Crystal record: YSc3In4O12 (R3)

YSc3In4O12 was derived from In2O3 (R-3c) by replacing 50% of the In by Ga in an ordered pattern, then replacing Ga by Sc, then replacing 25% of the Sc by Y in an ordered pattern.

How was it computed?
We optimised the atoms and lattice with plane-wave PBE in Quantum ESPRESSO, keeping the symmetry. For comparison we relaxed it with the machine-learned potential SevenNet-0.

Computing times, on virtual CPUs of a shared server
Method | k-points | One run
PBE (Quantum ESPRESSO) | 4×4×4 | 4.4 min on 8 CPUs
SevenNet-0 | n/a | under 1 s on 1 CPU
One run is the wall time to compute the 20-atom cell from scratch, at fixed geometry with those k-points, plus any analysis of its bands, orbitals and charges, which differs between methods.

Where are the atoms?
{"space_group": "R3 (No. 146, hexagonal axes)", "abc_angstrom": [5.51, 5.51, 29.456], "angles": [90, 90, 120], "sites": [["O", "9b", 0.3729, 0.0263, 0.207], ["O", "9b", 0.0346, 0.3553, 0.0431], ["O", "9b", 0.0406, 0.6575, 0.2901], ["O", "9b", 0.3073, 0.2922, 0.1248], ["Y", "3a", 0, 0, 0.3208], ["Sc", "3a", 0, 0, 0.8223], ["In", "3a", 0, 0, 0.4303], ["In", "3a", 0, 0, 0.9268], ["In", "3a", 0, 0, 0.1787], ["In", "3a", 0, 0, 0.6803], ["Sc", "3a", 0, 0, 0.0738], ["Sc", "3a", 0, 0, 0.5724]]}

What does the calculation predict?
Band gap (eV): PBE gives 2.70
Formation energy (eV/atom): PBE gives −2.512, SevenNet-0 gives −2.551
Volume per atom (Å³): PBE gives 12.91, SevenNet-0 gives 13.03
Bulk modulus (GPa): SevenNet-0 gives 153

In PBE the gap is nearly direct in this ordered cell; the valence edge is mainly O p; the conduction edge is mainly In s, O s and O p.

What is known of its stability?
At 0 K, SevenNet-0 finds no imaginary vibration in a supercell of 80 atoms. Its PBE energy of mixing from ScInO3 and YInO3 in the R3c structure is +8 meV/atom.